Relaxed structures from a DFT study of Y on Ga's site in GaSb (F-43m)

They can include metastable forms and reference structures, such as a clean host or a free molecule. Learned potentials proposed many of the starting structures, and made any amorphous part.

A periodic cell (Ga26Sb27Y), relaxed in r2SCAN+rVV10:
54
Lattice="9.157 0 -9.157 0 9.157 -9.157 9.157 9.157 0" pbc="T T T"
Ga 12.077 12.083 -18.271
Ga 15.195 15.207 -18.077
Sb 10.376 10.438 -17.096
Sb 13.629 13.626 -16.762
Sb 16.825 16.838 -16.648
Ga 12.067 9.265 -15.405
Ga 9.204 12.087 -15.394
Ga 9.173 6.105 -15.183
Ga 6.105 9.18 -15.182
Ga 15.28 12.229 -15.233
Ga 12.225 15.269 -15.246
Sb 13.651 10.701 -13.82
Sb 10.709 13.63 -13.839
Sb 10.717 7.691 -13.728
Sb 7.667 10.73 -13.708
Sb 16.801 13.737 -13.694
Sb 13.752 16.785 -13.713
Ga 9.4 15.213 -12.271
Ga 9.197 3.118 -12.163
Ga 6.135 6.123 -12.176
Ga 12.256 6.178 -12.188
Ga 3.13 9.183 -12.203
Ga 9.18 9.18 -12.187
Ga 15.269 9.466 -12.204
Ga 12.239 12.23 -12.191
Sb 10.748 4.639 -10.651
Sb 7.659 7.659 -10.655
Sb 10.712 10.71 -10.658
Sb 13.774 13.739 -10.665
Sb 13.792 7.693 -10.632
Sb 4.611 10.732 -10.648
Sb 7.681 13.769 -10.635
Sb 10.82 16.845 -10.636
Sb 16.96 10.792 -10.504
Ga 6.145 3.118 -9.111
Ga 3.126 6.107 -9.136
Ga 9.186 6.128 -9.13
Ga 6.129 9.18 -9.133
Ga 12.249 9.217 -9.094
Ga 9.221 12.234 -9.094
Sb 7.665 4.639 -7.567
Sb 4.588 7.691 -7.595
Sb 10.711 7.664 -7.604
Sb 7.659 10.71 -7.602
Sb 13.786 10.734 -7.579
Sb 10.723 13.79 -7.587
Ga 3.085 3.093 -6.066
Ga 6.129 6.178 -6.059
Ga 9.222 9.217 -6.065
Sb 4.612 4.638 -4.546
Sb 7.686 7.693 -4.522
Sb 10.73 10.734 -4.522
Ga 6.132 3.101 -3.029
Y 7.898 7.831 -1.257

A periodic cell (Ga26Sb27Y, charge +2), relaxed in r2SCAN+rVV10:
54
Lattice="9.157 0 -9.157 0 9.157 -9.157 9.157 9.157 0" pbc="T T T"
Sb 10.51 10.382 -16.963
Sb 13.63 13.617 -16.794
Sb 16.233 16.705 -16.237
Ga 9.167 12.066 -15.38
Ga 12.193 9.211 -15.283
Ga 15.246 12.23 -15.245
Ga 9.058 6.169 -15.086
Sb 10.676 13.617 -13.842
Sb 10.69 7.687 -13.688
Sb 13.733 10.685 -13.738
Sb 13.73 16.679 -13.736
Sb 7.667 10.801 -13.596
Sb 16.791 13.619 -13.63
Ga 12.179 6.119 -12.178
Ga 15.273 9.212 -12.192
Ga 12.225 12.23 -12.226
Ga 6.163 6.075 -12.148
Ga 9.161 9.171 -12.146
Sb 11.24 16.702 -11.235
Sb 10.68 4.534 -10.679
Sb 13.687 7.686 -10.686
Sb 10.671 10.763 -10.673
Sb 13.841 13.617 -10.68
Sb 7.664 7.619 -10.65
Sb 4.726 10.806 -10.633
Sb 7.724 13.998 -10.59
Sb 16.948 10.396 -10.522
Ga 9.162 6.042 -9.152
Ga 3.229 6.166 -9.247
Ga 12.15 9.177 -9.159
Ga 15.38 12.079 -9.162
Ga 9.16 12.293 -9.152
Y 9.147 17.052 -9.168
Ga 15.092 6.159 -9.067
Ga 6.175 9.169 -9.146
Ga 2.931 12.07 -9.147
Sb 10.652 7.627 -7.659
Sb 13.587 10.818 -7.67
Sb 10.583 14.014 -7.728
Sb 7.638 4.533 -7.631
Sb 4.633 7.685 -7.62
Sb 7.647 10.761 -7.634
Ga 2.982 3.312 -6.171
Ga 12.149 6.07 -6.166
Ga 9.158 9.174 -6.154
Ga 6.143 6.117 -6.129
Ga 5.873 0.416 -5.884
Sb 10.652 10.812 -4.718
Sb 4.58 4.679 -4.576
Sb 7.629 7.685 -4.617
Ga 3.281 0.419 -3.269
Ga 9.255 6.158 -3.22
Ga 6.171 3.293 -2.987
Ga 9.15 12.078 -2.936

A periodic cell (Ga26Sb27Y, charge -2), relaxed in r2SCAN+rVV10:
54
Lattice="9.157 0 -9.157 0 9.157 -9.157 9.157 9.157 0" pbc="T T T"
Ga 15.157 15.103 -18.086
Sb 10.369 10.4 -17.135
Sb 13.56 13.585 -16.751
Sb 16.782 16.772 -16.719
Ga 12.067 9.219 -15.426
Ga 9.242 12.08 -15.362
Ga 9.138 6.076 -15.211
Ga 6.125 9.166 -15.218
Ga 15.239 12.194 -15.24
Sb 13.622 10.671 -13.81
Sb 10.677 13.711 -13.809
Sb 13.759 16.757 -13.761
Sb 10.689 7.66 -13.736
Sb 7.642 10.751 -13.705
Sb 16.791 13.686 -13.699
Ga 15.304 9.408 -12.281
Ga 9.187 3.052 -12.156
Ga 6.123 6.097 -12.2
Ga 12.266 6.178 -12.191
Ga 3.11 9.137 -12.238
Ga 9.158 9.18 -12.2
Ga 6.102 12.239 -12.166
Ga 12.206 12.247 -12.235
Ga 9.578 15.329 -12.091
Sb 10.735 4.625 -10.671
Sb 7.644 7.637 -10.668
Sb 4.599 10.684 -10.698
Sb 10.691 10.724 -10.673
Sb 13.725 13.754 -10.685
Sb 13.828 7.674 -10.631
Sb 7.568 13.72 -10.579
Sb 16.926 10.726 -10.492
Sb 10.906 17.349 -10.252
Ga 3.048 6.173 -9.196
Ga 2.914 12.033 -9.167
Ga 6.135 3.133 -9.143
Ga 9.177 6.11 -9.134
Ga 6.089 9.145 -9.143
Ga 12.26 9.218 -9.138
Ga 9.155 12.222 -9.107
Sb 7.672 4.616 -7.562
Sb 4.589 7.626 -7.593
Sb 10.714 7.671 -7.637
Sb 7.624 10.68 -7.617
Sb 13.783 10.738 -7.598
Sb 10.7 13.778 -7.634
Ga 3.082 3.122 -6.099
Ga 12.19 6.095 -6.104
Ga 6.155 6.178 -6.062
Ga 9.212 9.222 -6.095
Sb 4.623 4.633 -4.557
Sb 7.699 7.715 -4.573
Sb 10.751 10.731 -4.567
Y 7.95 7.681 -1.394

A periodic cell (Ga26Sb27Y, charge -2, atomic moments summing to 1 μB), relaxed in r2SCAN+rVV10:
54
Lattice="9.157 0 -9.157 0 9.157 -9.157 9.157 9.157 0" pbc="T T T"
Ga 15.131 15.154 -18.098
Sb 10.351 10.413 -17.142
Sb 13.601 13.583 -16.735
Sb 16.785 16.806 -16.732
Ga 12.078 9.271 -15.408
Ga 9.205 12.097 -15.401
Ga 9.133 6.105 -15.22
Ga 6.098 9.157 -15.226
Ga 15.262 12.183 -15.219
Ga 12.2 15.234 -15.233
Sb 13.678 10.66 -13.762
Sb 10.682 13.656 -13.794
Sb 10.699 7.671 -13.746
Sb 7.64 10.732 -13.728
Sb 16.797 13.71 -13.702
Sb 13.749 16.764 -13.733
Ga 9.184 3.066 -12.164
Ga 6.129 6.105 -12.189
Ga 12.239 6.169 -12.192
Ga 3.127 9.17 -12.214
Ga 9.166 9.18 -12.21
Ga 15.332 9.437 -12.157
Ga 12.233 12.225 -12.202
Ga 9.432 15.289 -12.21
Sb 10.731 4.618 -10.68
Sb 7.657 7.645 -10.666
Sb 4.62 10.718 -10.679
Sb 10.696 10.706 -10.664
Sb 13.755 13.745 -10.671
Sb 13.734 7.663 -10.605
Sb 7.612 13.736 -10.58
Sb 10.797 17.072 -10.493
Sb 17.09 10.765 -10.382
Ga 6.151 3.089 -9.157
Ga 3.08 6.153 -9.187
Ga 9.176 6.098 -9.141
Ga 6.119 9.168 -9.14
Ga 12.228 9.193 -9.109
Ga 2.916 12.062 -9.145
Ga 9.189 12.225 -9.105
Sb 7.638 4.625 -7.583
Sb 10.717 7.633 -7.621
Sb 4.587 7.671 -7.602
Sb 7.659 10.691 -7.605
Sb 13.764 10.735 -7.606
Sb 10.707 13.794 -7.618
Ga 3.085 3.116 -6.089
Ga 6.147 6.192 -6.068
Ga 9.246 9.202 -6.106
Sb 4.617 4.647 -4.556
Sb 7.716 7.732 -4.606
Sb 10.743 10.733 -4.556
Ga 6.129 3.108 -3.027
Y 7.799 7.742 -1.432

A periodic cell (Ga26Sb27Y, charge -4), relaxed in r2SCAN+rVV10:
54
Lattice="9.157 0 -9.157 0 9.157 -9.157 9.157 9.157 0" pbc="T T T"
Sb 10.642 10.813 -16.874
Sb 16.784 16.765 -16.784
Sb 13.808 13.667 -16.666
Ga 12.185 9.361 -15.324
Ga 12.248 15.245 -15.252
Ga 9.217 12.28 -15.246
Ga 18.186 15.181 -15.244
Ga 15.275 18.246 -15.228
Ga 15.309 12.167 -15.069
Sb 10.645 7.677 -13.881
Sb 13.888 10.417 -13.65
Sb 7.626 10.731 -13.749
Sb 10.767 13.723 -13.68
Sb 13.786 16.737 -13.675
Sb 17.042 13.537 -13.538
Ga 12.142 6.15 -12.288
Ga 9.15 9.131 -12.251
Ga 12.341 12.08 -12.301
Ga 15.329 15.093 -12.267
Ga 9.278 15.34 -12.245
Ga 12.226 18.284 -12.233
Sb 16.043 11.324 -11.424
Sb 10.624 4.563 -10.817
Sb 7.575 7.625 -10.729
Sb 13.679 7.596 -10.702
Sb 10.662 10.712 -10.736
Sb 4.534 10.772 -10.694
Sb 13.653 13.764 -10.669
Sb 7.622 13.879 -10.701
Sb 10.502 17.07 -10.65
Y 17.59 9.819 -9.428
Ga 12.06 15.398 -9.336
Ga 9.133 6.07 -9.233
Ga 12.165 9.141 -9.203
Ga 6.075 9.202 -9.186
Ga 9.13 12.263 -9.208
Ga 12.205 3.237 -9.123
Ga 15.156 6.113 -9.065
Ga 15.179 12.216 -9.129
Sb 10.678 7.576 -7.675
Sb 4.476 7.696 -7.706
Sb 10.658 13.829 -7.699
Sb 7.594 4.599 -7.632
Sb 13.701 10.635 -7.608
Sb 7.616 10.736 -7.649
Ga 6.065 6.204 -6.163
Ga 9.185 9.165 -6.181
Ga 12.192 12.267 -6.184
Sb 10.748 10.677 -4.667
Sb 4.57 4.631 -4.632
Sb 7.676 7.645 -4.644
Ga 6.113 3.123 -3.047
Ga 0.556 2.105 -2.31
Ga 6.946 8.485 -2.226

A periodic cell (Ga26Sb27Y, charge -3, atomic moments summing to 0.5 μB), relaxed in r2SCAN+rVV10:
54
Lattice="9.157 0 -9.157 0 9.157 -9.157 9.157 9.157 0" pbc="T T T"
Ga 15.121 15.113 -18.079
Sb 10.354 10.425 -17.111
Sb 13.58 13.556 -16.724
Sb 16.774 16.78 -16.738
Ga 12.089 9.262 -15.401
Ga 9.227 12.117 -15.354
Ga 12.201 15.234 -15.253
Ga 9.135 6.096 -15.215
Ga 6.118 9.175 -15.231
Ga 15.258 12.165 -15.217
Sb 10.695 13.707 -13.783
Sb 13.765 16.759 -13.763
Sb 10.7 7.669 -13.733
Sb 13.698 10.636 -13.745
Sb 7.635 10.761 -13.704
Sb 16.807 13.685 -13.698
Ga 6.126 6.089 -12.204
Ga 12.261 6.178 -12.177
Ga 9.163 9.187 -12.202
Ga 15.394 9.392 -12.199
Ga 12.239 12.23 -12.23
Ga 12.26 18.293 -12.241
Ga 9.584 15.339 -12.08
Sb 10.735 4.616 -10.68
Sb 7.649 7.636 -10.669
Sb 4.594 10.683 -10.699
Sb 10.697 10.727 -10.666
Sb 13.725 13.767 -10.674
Sb 13.791 7.662 -10.597
Sb 7.552 13.749 -10.575
Sb 17.072 10.758 -10.368
Sb 10.857 17.377 -10.272
Ga 6.141 3.113 -9.168
Ga 3.025 6.211 -9.221
Ga 2.911 12.038 -9.157
Ga 9.174 6.091 -9.137
Ga 6.091 9.147 -9.14
Ga 12.247 9.195 -9.131
Ga 9.147 12.239 -9.12
Sb 7.643 4.62 -7.568
Sb 4.579 7.645 -7.59
Sb 10.725 7.643 -7.64
Sb 7.644 10.675 -7.619
Sb 13.768 10.747 -7.612
Sb 10.695 13.8 -7.646
Ga 3.078 3.136 -6.109
Ga 6.155 6.199 -6.064
Ga 9.234 9.195 -6.116
Sb 4.619 4.649 -4.557
Sb 7.757 7.697 -4.609
Sb 10.752 10.732 -4.583
Ga 0.038 3.036 -2.999
Ga 6.096 3.097 -2.999
Y 7.89 7.711 -1.44

A periodic cell (Ga26Sb27Y, charge -1, atomic moments summing to 0.5 μB), relaxed in r2SCAN+rVV10:
54
Lattice="9.157 0 -9.157 0 9.157 -9.157 9.157 9.157 0" pbc="T T T"
Ga 12.061 12.075 -18.288
Ga 15.141 15.219 -18.095
Sb 10.349 10.43 -17.118
Sb 13.633 13.592 -16.768
Sb 16.823 16.843 -16.716
Ga 12.07 9.296 -15.398
Ga 9.182 12.08 -15.409
Ga 12.223 15.228 -15.254
Ga 9.143 6.123 -15.21
Ga 6.099 9.146 -15.215
Ga 15.278 12.202 -15.224
Sb 13.697 10.665 -13.772
Sb 10.708 13.592 -13.842
Sb 10.706 7.687 -13.746
Sb 7.642 10.716 -13.725
Sb 16.803 13.73 -13.703
Sb 13.742 16.769 -13.727
Ga 9.389 15.213 -12.323
Ga 9.182 3.091 -12.164
Ga 6.129 6.111 -12.184
Ga 12.235 6.182 -12.192
Ga 3.097 9.144 -12.209
Ga 9.17 9.175 -12.2
Ga 12.247 12.204 -12.192
Ga 15.331 9.459 -12.132
Sb 10.735 4.628 -10.677
Sb 7.653 7.65 -10.66
Sb 4.59 10.717 -10.671
Sb 10.7 10.698 -10.655
Sb 13.765 13.733 -10.665
Sb 13.72 7.69 -10.609
Sb 7.674 13.785 -10.645
Sb 10.751 16.844 -10.64
Sb 17.09 10.802 -10.381
Ga 3.101 6.124 -9.166
Ga 6.148 3.09 -9.133
Ga 9.179 6.108 -9.136
Ga 6.113 9.176 -9.144
Ga 12.228 9.203 -9.081
Ga 9.202 12.235 -9.11
Sb 7.635 4.631 -7.58
Sb 10.71 7.64 -7.604
Sb 4.568 7.691 -7.605
Sb 7.659 10.696 -7.61
Sb 13.773 10.733 -7.586
Sb 10.709 13.796 -7.602
Ga 3.081 3.104 -6.074
Ga 6.124 6.188 -6.076
Ga 9.232 9.198 -6.083
Sb 7.714 7.683 -4.58
Sb 4.609 4.652 -4.548
Sb 10.728 10.73 -4.538
Ga 6.129 3.102 -3.029
Y 7.791 7.814 -1.362

A periodic cell (Ga63Sb64Y, charge -1, atomic moments summing to 0.5 μB), relaxed in r2SCAN+rVV10:
128
Lattice="-12.2093 0 12.2093 0 12.2093 12.2093 -12.2093 12.2093 0" pbc="T T T"
Ga -9.165 6.126 3.046
Ga -6.101 3.063 3.059
Sb -10.685 10.709 4.544
Sb -4.58 4.601 4.586
Sb -7.636 7.658 4.576
Sb -13.744 13.745 4.553
Ga -0.022 6.025 6.033
Ga -3.058 3.045 6.095
Ga -9.152 3.062 6.111
Ga -6.107 6.13 6.103
Ga -9.185 9.178 6.09
Ga -12.228 12.203 6.076
Ga -6.136 12.19 6.075
Ga -9.165 15.235 6.074
Sb -7.624 4.601 7.63
Sb -10.691 7.635 7.626
Sb -4.573 7.653 7.638
Sb -13.741 10.685 7.626
Sb -7.64 10.678 7.633
Sb -16.798 13.73 7.621
Sb -10.696 13.724 7.618
Sb -13.746 16.784 7.633
Ga -6.115 3.046 9.152
Ga -12.213 3.082 9.173
Ga -9.156 6.12 9.159
Ga -3.049 6.124 9.16
Ga -12.218 9.155 9.153
Ga -6.102 9.166 9.169
Ga -15.269 12.205 9.151
Ga -9.164 12.211 9.157
Ga -12.209 15.253 9.15
Ga -6.111 15.264 9.164
Ga -9.133 18.279 9.161
Sb -10.657 4.59 10.681
Sb -13.735 7.63 10.685
Sb -7.628 7.637 10.683
Sb -16.793 10.684 10.679
Sb -10.686 10.681 10.683
Sb -4.629 10.701 10.73
Sb -19.864 13.744 10.676
Sb -13.738 13.734 10.681
Sb -7.636 13.736 10.69
Sb -16.785 16.784 10.674
Sb -10.69 16.783 10.685
Sb -13.723 19.866 10.697
Y -1.402 10.85 10.812
Ga -15.248 3.08 12.205
Ga -6.178 6.023 12.187
Ga -12.217 6.082 12.203
Ga -15.266 9.155 12.202
Ga -9.162 9.151 12.214
Ga -18.34 12.202 12.193
Ga -12.21 12.208 12.209
Ga -15.268 15.253 12.21
Ga -9.158 15.267 12.218
Ga -12.193 18.324 12.226
Ga -6.116 12.238 12.26
Ga -21.499 15.14 12.255
Ga -15.396 21.307 12.408
Sb -23.188 13.499 13.441
Sb -16.794 7.636 13.731
Sb -10.69 7.619 13.73
Sb -19.874 10.708 13.735
Sb -13.736 10.681 13.733
Sb -7.639 10.684 13.742
Sb -16.798 13.724 13.725
Sb -10.682 13.735 13.738
Sb -19.906 16.706 13.704
Sb -13.734 16.784 13.73
Sb -7.631 16.799 13.741
Sb -10.687 19.875 13.734
Sb -13.74 4.588 13.762
Sb -4.56 13.756 13.75
Sb -16.893 19.72 13.783
Sb -13.712 22.937 13.776
Ga -21.502 12.316 15.125
Ga -24.372 15.142 15.129
Ga -18.33 9.178 15.237
Ga -21.389 18.259 15.239
Ga -15.261 6.12 15.265
Ga -6.138 9.14 15.276
Ga -12.205 9.152 15.258
Ga -15.261 12.211 15.257
Ga -9.151 12.208 15.269
Ga -18.344 15.234 15.253
Ga -12.201 15.266 15.263
Ga -15.259 18.28 15.286
Ga -12.247 21.363 15.281
Ga -15.29 24.385 15.286
Sb -19.885 13.694 16.743
Sb -22.925 16.708 16.723
Sb -13.736 7.639 16.792
Sb -16.786 10.679 16.781
Sb -10.678 10.685 16.781
Sb -13.729 13.735 16.785
Sb -7.627 13.744 16.793
Sb -16.805 16.757 16.782
Sb -10.678 16.798 16.789
Sb -19.862 19.796 16.767
Sb -13.745 19.825 16.803
Sb -16.813 22.871 16.798
Ga -9.143 9.14 18.282
Ga -15.249 9.169 18.321
Ga -12.161 12.237 18.308
Ga -6.112 12.197 18.308
Ga -15.257 15.263 18.309
Ga -18.319 18.293 18.31
Ga -12.217 18.306 18.321
Ga -15.272 21.354 18.32
Sb -22.844 19.719 19.737
Sb -13.686 10.699 19.8
Sb -16.83 13.75 19.801
Sb -19.847 16.757 19.824
Sb -13.738 16.784 19.842
Sb -16.793 19.823 19.836
Sb -19.831 22.872 19.817
Sb -10.668 13.755 19.863
Ga -24.217 21.302 21.239
Ga -21.342 24.384 21.343
Ga -15.238 12.46 21.4
Ga -15.262 18.31 21.367
Ga -18.309 21.354 21.358
Sb -16.787 16.785 22.891
Sb -19.826 19.825 22.885
Sb -22.856 22.937 22.92
Sb -13.491 13.835 23.136
Ga -18.308 18.306 24.413
Ga -21.348 21.364 24.383

A periodic cell (Ga63Sb64Y), relaxed in r2SCAN+rVV10:
128
Lattice="-12.2093 0 12.2093 0 12.2093 12.2093 -12.2093 12.2093 0" pbc="T T T"
Ga -6.101 6.099 0
Ga -6.102 3.064 3.061
Ga -9.153 6.114 3.058
Ga -12.215 9.137 3.102
Ga -15.286 12.205 3.105
Sb -4.572 4.59 4.584
Sb -7.629 7.647 4.58
Sb -10.67 10.709 4.562
Sb -13.721 13.755 4.563
Ga -0.023 6.04 6.038
Ga -6.167 12.193 6.043
Ga -9.152 3.063 6.111
Ga -12.211 6.098 6.112
Ga -6.111 6.11 6.1
Ga -9.17 9.171 6.098
Ga -3.053 9.167 6.119
Ga -12.219 12.207 6.091
Ga -15.261 15.255 6.101
Sb -7.626 4.589 7.638
Sb -10.684 7.634 7.626
Sb -4.579 7.636 7.631
Sb -13.737 10.683 7.626
Sb -7.635 10.686 7.636
Sb -16.789 13.735 7.631
Sb -10.686 13.734 7.621
Sb -13.738 16.784 7.635
Ga -21.316 12.206 9.135
Ga -12.202 3.098 9.152
Ga -15.262 6.109 9.158
Ga -9.16 6.116 9.16
Ga -3.056 6.114 9.154
Ga -18.308 9.151 9.156
Ga -12.216 9.155 9.153
Ga -6.093 9.166 9.157
Ga -15.267 12.203 9.154
Ga -9.166 12.215 9.158
Ga -18.318 15.256 9.159
Ga -12.207 15.255 9.156
Ga -6.125 15.282 9.166
Ga -9.135 18.289 9.165
Sb -10.657 4.579 10.701
Sb -13.736 7.631 10.684
Sb -7.631 7.646 10.684
Sb -16.793 10.684 10.684
Sb -10.688 10.682 10.68
Sb -4.566 10.707 10.7
Sb -13.74 13.734 10.68
Sb -7.631 13.734 10.684
Sb -19.856 13.757 10.699
Sb -16.784 16.785 10.681
Sb -10.685 16.787 10.683
Sb -13.723 19.853 10.697
Y -1.303 10.894 10.913
Ga -15.273 3.097 12.219
Ga -6.176 6.037 12.188
Ga -12.215 6.096 12.206
Ga -21.321 9.138 12.207
Ga -15.268 9.155 12.205
Ga -9.166 9.162 12.215
Ga -18.33 12.208 12.202
Ga -12.211 12.211 12.209
Ga -6.099 12.24 12.241
Ga -15.264 15.255 12.214
Ga -9.154 15.266 12.216
Ga -12.185 18.319 12.235
Ga -21.489 15.146 12.287
Ga -15.35 21.292 12.418
Sb -23.146 13.486 13.484
Sb -16.793 7.634 13.735
Sb -10.685 7.623 13.735
Sb -19.858 10.708 13.75
Sb -13.739 10.682 13.731
Sb -7.631 10.685 13.736
Sb -16.798 13.734 13.734
Sb -10.682 13.737 13.737
Sb -19.901 16.725 13.712
Sb -13.736 16.787 13.735
Sb -7.63 16.793 13.739
Sb -10.674 19.862 13.747
Sb -13.719 4.578 13.762
Sb -4.56 13.751 13.756
Sb -16.892 19.731 13.786
Sb -13.708 22.923 13.838
Ga -21.486 12.299 15.143
Ga -24.342 15.147 15.142
Ga -18.321 9.172 15.25
Ga -21.381 18.281 15.249
Ga -15.259 6.115 15.26
Ga -12.205 9.162 15.255
Ga -6.13 9.158 15.281
Ga -15.262 12.216 15.254
Ga -9.152 12.218 15.269
Ga -18.344 15.251 15.251
Ga -12.204 15.265 15.267
Ga -15.257 18.288 15.285
Sb -19.899 13.717 16.731
Sb -22.918 16.727 16.729
Sb -13.736 7.647 16.789
Sb -16.782 10.686 16.785
Sb -10.683 10.685 16.789
Sb -13.735 13.733 16.789
Sb -7.627 13.742 16.795
Sb -16.81 16.771 16.778
Sb -10.68 16.792 16.79
Sb -19.855 19.813 16.774
Sb -13.743 19.821 16.808
Sb -16.806 22.881 16.806
Ga -9.141 9.156 18.291
Ga -12.18 12.239 18.323
Ga -21.379 15.252 18.286
Ga -15.256 15.28 18.295
Ga -18.317 18.309 18.312
Ga -15.266 21.36 18.322
Ga -18.316 24.416 18.316
Sb -16.884 13.785 19.747
Sb -22.844 19.733 19.742
Sb -19.851 16.772 19.82
Sb -13.74 16.793 19.837
Sb -16.792 19.832 19.838
Sb -19.826 22.878 19.825
Sb -13.718 10.706 19.858
Sb -10.666 13.751 19.863
Ga -15.321 12.437 21.309
Ga -24.209 21.295 21.287
Sb -16.793 16.795 22.889
Sb -19.823 19.823 22.888
Sb -22.793 22.931 22.929
Sb -13.675 13.83 22.956

A periodic cell (Ga63Sb64Y, charge -1, atomic moments summing to 0.5 μB), relaxed in r2SCAN+rVV10:
128
Lattice="-12.2093 0 12.2093 0 12.2093 12.2093 -12.2093 12.2093 0" pbc="T T T"
Ga -12.217 9.16 3.078
Sb -13.721 13.749 4.549
Sb -4.576 4.573 4.573
Sb -7.631 7.626 4.578
Sb -10.661 10.697 4.56
Ga -0.023 6.049 6.048
Ga -6.168 12.191 6.046
Ga -9.161 3.049 6.11
Ga -6.113 6.094 6.098
Ga -9.171 9.161 6.098
Ga -3.063 9.158 6.109
Ga -12.222 12.202 6.076
Ga -15.26 15.247 6.095
Ga -9.169 15.252 6.086
Sb -7.635 4.576 7.632
Sb -10.686 7.624 7.629
Sb -4.585 7.626 7.624
Sb -13.735 10.682 7.624
Sb -7.637 10.678 7.629
Sb -16.792 13.732 7.627
Sb -10.692 13.723 7.614
Sb -13.743 16.78 7.631
Ga -6.109 9.15 9.148
Ga -12.214 3.088 9.159
Ga -15.264 6.105 9.159
Ga -9.171 6.098 9.166
Ga -3.064 6.108 9.152
Ga -12.216 9.154 9.151
Ga -21.351 12.193 9.163
Ga -15.27 12.203 9.152
Ga -9.168 12.212 9.153
Ga -18.328 15.25 9.161
Ga -12.208 15.253 9.151
Ga -6.121 15.277 9.169
Ga -9.136 18.293 9.17
Sb -10.663 4.561 10.708
Sb -13.735 7.627 10.683
Sb -7.638 7.632 10.679
Sb -16.795 10.682 10.684
Sb -10.688 10.679 10.68
Sb -4.61 10.68 10.694
Sb -13.739 13.732 10.679
Sb -7.633 13.731 10.681
Sb -19.865 13.753 10.698
Sb -16.79 16.78 10.678
Sb -10.689 16.785 10.683
Sb -13.729 19.832 10.681
Y -1.392 10.842 10.827
Ga -15.258 3.079 12.196
Ga -6.165 6.049 12.19
Ga -12.217 6.09 12.204
Ga -21.348 9.164 12.203
Ga -15.269 9.155 12.205
Ga -9.164 9.159 12.213
Ga -18.343 12.204 12.2
Ga -12.212 12.211 12.209
Ga -6.105 12.238 12.235
Ga -15.27 15.254 12.212
Ga -9.159 15.263 12.21
Ga -12.197 18.322 12.225
Ga -6.11 18.314 12.207
Ga -21.479 15.149 12.308
Ga -15.337 21.307 12.415
Sb -23.14 13.483 13.487
Sb -16.79 7.625 13.733
Sb -10.69 7.623 13.728
Sb -13.737 10.68 13.732
Sb -7.632 10.684 13.732
Sb -16.804 13.727 13.728
Sb -10.683 13.733 13.736
Sb -4.55 13.739 13.734
Sb -19.889 16.738 13.718
Sb -13.737 16.784 13.73
Sb -7.629 16.784 13.736
Sb -10.68 19.858 13.74
Sb -13.712 4.558 13.75
Sb -19.858 10.699 13.756
Sb -16.878 19.745 13.78
Sb -13.651 22.96 13.781
Ga -21.483 12.299 15.147
Ga -24.324 15.148 15.149
Ga -15.257 6.097 15.249
Ga -9.17 6.086 15.254
Ga -18.325 9.162 15.251
Ga -12.207 9.159 15.258
Ga -6.123 9.165 15.278
Ga -15.268 12.212 15.253
Ga -9.158 12.21 15.265
Ga -18.338 15.252 15.257
Ga -12.211 15.264 15.263
Ga -6.098 15.256 15.255
Ga -15.252 18.294 15.283
Ga -9.164 18.317 15.255
Ga -15.263 24.397 15.276
Sb -19.896 13.712 16.735
Sb -22.912 16.736 16.738
Sb -13.74 7.635 16.782
Sb -16.789 10.681 16.782
Sb -10.687 10.684 16.789
Sb -13.737 13.73 16.786
Sb -7.632 13.736 16.785
Sb -16.798 16.773 16.781
Sb -10.682 16.786 16.788
Sb -19.849 19.825 16.776
Sb -13.735 19.836 16.794
Sb -16.796 22.889 16.794
Ga -9.141 9.164 18.299
Ga -12.185 12.239 18.319
Ga -6.111 12.207 18.313
Ga -15.252 15.276 18.304
Ga -18.316 18.314 18.314
Ga -12.213 18.314 18.311
Ga -15.268 21.364 18.316
Sb -16.88 13.774 19.749
Sb -22.845 19.742 19.749
Sb -13.713 10.682 19.825
Sb -19.846 16.773 19.828
Sb -13.734 16.796 19.835
Sb -16.787 19.835 19.84
Sb -19.835 22.891 19.836
Sb -10.678 13.744 19.866
Ga -15.34 12.403 21.301
Ga -24.205 21.298 21.301
Ga -18.314 21.364 21.363
Sb -13.668 13.795 22.942
Sb -16.794 16.795 22.893
Sb -19.837 19.84 22.895
Sb -22.853 22.964 22.973

A periodic cell (Ga26Sb27Y), relaxed in r2SCAN+rVV10:
54
Lattice="9.157 0 -9.157 0 9.157 -9.157 9.157 9.157 0" pbc="T T T"
Ga 15.368 15.379 -18.217
Ga 12.214 12.252 -18.043
Sb 16.991 17.042 -16.981
Sb 10.487 10.517 -16.763
Sb 13.81 13.804 -16.744
Ga 18.227 15.374 -15.363
Ga 15.353 18.267 -15.353
Ga 12.164 9.157 -15.245
Ga 9.124 12.16 -15.225
Ga 15.223 12.156 -15.229
Ga 12.167 15.221 -15.245
Sb 16.737 13.806 -13.82
Sb 13.832 16.715 -13.838
Sb 10.643 7.608 -13.729
Sb 13.702 10.642 -13.712
Sb 7.571 10.671 -13.698
Sb 10.661 13.675 -13.735
Ga 12.32 18.111 -12.313
Ga 12.193 6.122 -12.185
Ga 9.135 9.146 -12.201
Ga 15.242 9.164 -12.168
Ga 6.096 12.241 -12.166
Ga 12.189 12.173 -12.189
Ga 18.052 12.267 -12.226
Ga 9.176 15.216 -12.215
Ga 15.245 15.225 -12.173
Sb 10.655 4.575 -10.658
Sb 7.612 7.614 -10.667
Sb 4.572 10.671 -10.65
Sb 10.656 10.662 -10.658
Sb 13.733 13.678 -10.666
Sb 10.687 16.707 -10.673
Sb 13.733 7.613 -10.641
Sb 7.621 13.764 -10.636
Sb 16.75 10.552 -10.51
Ga 12.224 15.209 -9.165
Ga 9.105 6.072 -9.109
Ga 6.081 9.107 -9.111
Ga 12.199 9.144 -9.134
Ga 9.141 12.2 -9.139
Ga 15.22 12.171 -9.117
Sb 7.591 4.54 -7.587
Sb 4.534 7.602 -7.603
Sb 10.661 7.611 -7.616
Sb 7.61 10.668 -7.614
Sb 13.697 10.668 -7.574
Sb 10.641 13.758 -7.617
Ga 3.018 3.081 -6.089
Ga 6.083 6.096 -6.077
Ga 9.108 9.105 -6.083
Sb 10.648 10.668 -4.578
Sb 4.548 4.578 -4.544
Sb 7.605 7.604 -4.528
Y 1.394 1.336 -1.409
